Relaxed structures: CaAgAs

One point defect at a time was put into CaAgAs: Ca vacancy; As vacancy (next to 6 Ag and 3 Ca). The perfect cell has 27 atoms. Its lattice was held, and the atoms relaxed.

CaAgAs (P31m), relaxed in r2SCAN (VASP):
{"group": "P31m", "cell": {"a": 7.208, "c": 4.287}, "sites": [["Ag", "3c", 0, 0.7501, 0.9999], ["As", "1a", 0, 0, 0.5], ["As", "2b", "1/3", "2/3", 0.0001], ["Ca", "3c", 0, 0.4131, 0.5001]]}

CaAgAs (P31m), relaxed in PBE (VASP):
{"group": "P31m", "cell": {"a": 7.256, "c": 4.308}, "sites": [["Ag", "3c", 0, 0.2506, 0.0001], ["As", "1a", 0, 0, 0.5], ["As", "2b", "1/3", "2/3", 0.9999], ["Ca", "3c", 0, 0.5874, 0.4999]]}

A neutral Ca vacancy in CaAgAs (P31m), 27-atom cell, relaxed in r2SCAN (VASP):
26
Lattice="-3.6042 -6.2426 4.2866 7.2083 0 4.2866 -3.6042 6.2426 4.2866" pbc="T T T"
As 0.014 0.024 2.121
Ag -0.943 -1.634 4.223
As 0.046 -4.156 4.33
As -3.623 -2.038 4.33
Ag 1.781 -0.015 4.271
Ag -0.903 1.535 4.271
As 3.603 2.078 4.29
As -0.001 4.159 4.29
Ca -2.086 -3.613 6.418
Ca 1.594 -2.619 6.44
Ca 4.236 -0.074 6.423
As -0.01 -0.017 6.43
Ca -3.065 0.071 6.44
Ca 1.498 2.595 6.437
Ca -2.182 3.632 6.423
Ag 2.754 -4.666 8.548
Ag -5.418 0.052 8.548
As 3.63 2.065 8.529
As -0.027 4.176 8.529
Ag -0.885 -1.534 8.594
Ag 1.771 0.057 8.615
Ag -0.836 1.562 8.615
Ag 2.664 4.614 8.599
Ca 1.498 -2.599 10.719
Ca -2.999 -0.002 10.719
As 0.008 0.015 10.744

A neutral Ca vacancy in CaAgAs (P31m), 27-atom cell, relaxed in PBE (VASP):
26
Lattice="-3.6278 -6.2835 4.3078 7.2555 0 4.3078 -3.6278 6.2835 4.3078" pbc="T T T"
As 0.011 0.019 2.132
As 0.043 -4.185 4.347
As -3.646 -2.056 4.347
Ag -0.951 -1.646 4.251
Ag 1.8 -0.015 4.29
Ag -0.913 1.551 4.29
As 3.625 2.092 4.311
As 0 4.185 4.311
Ca -2.103 -3.643 6.451
Ca 1.597 -2.633 6.47
Ca 4.264 -0.07 6.456
As -0.01 -0.017 6.461
Ca -3.079 0.067 6.47
Ca 1.506 2.609 6.468
Ca -2.193 3.658 6.456
Ag 2.761 -4.694 8.598
Ag -0.894 -1.548 8.642
Ag -5.445 0.044 8.598
As 3.652 2.079 8.575
As -0.025 4.202 8.575
Ag 2.683 4.647 8.63
Ag 1.791 0.051 8.65
Ag -0.852 1.576 8.65
Ca 1.505 -2.61 10.772
Ca -3.012 -0.002 10.772
As 0.016 0.029 10.797

A neutral As vacancy (next to 6 Ag and 3 Ca) in CaAgAs (P31m), 27-atom cell, spin-polarized, relaxed in r2SCAN (VASP):
{"group": "R3m", "cell": {"a": 12.485, "c": 12.86}, "sites": [["Ag", "9b", 0.0772, 0.1543, 0.9939], ["Ag", "9b", 0.0776, 0.1552, 0.6715], ["Ag", "9b", 0.0859, 0.1718, 0.3342], ["As", "3a", 0, 0, 0.1731], ["As", "3a", 0, 0, 0.4941], ["As", "18c", 0.003, 0.3334, 0.6667], ["Ca", "9b", 0.1957, 0.3914, 0.1651], ["Ca", "9b", 0.196, 0.392, 0.8348], ["Ca", "9b", 0.1991, 0.3981, 0.5002]]}

A neutral As vacancy (next to 6 Ag and 3 Ca) in CaAgAs (P31m), 27-atom cell, spin-polarized, relaxed in PBE (VASP):
{"group": "R3m", "cell": {"a": 12.567, "c": 12.923}, "sites": [["Ag", "9b", 0.0779, 0.1559, 0.9943], ["Ag", "9b", 0.0784, 0.1569, 0.6711], ["Ag", "9b", 0.0857, 0.1714, 0.3342], ["As", "3a", 0, 0, 0.1719], ["As", "3a", 0, 0, 0.4954], ["As", "18c", 0.0028, 0.3335, 0.6667], ["Ca", "9b", 0.1956, 0.3913, 0.1653], ["Ca", "9b", 0.1961, 0.3921, 0.8346], ["Ca", "9b", 0.1985, 0.3971, 0.5002]]}
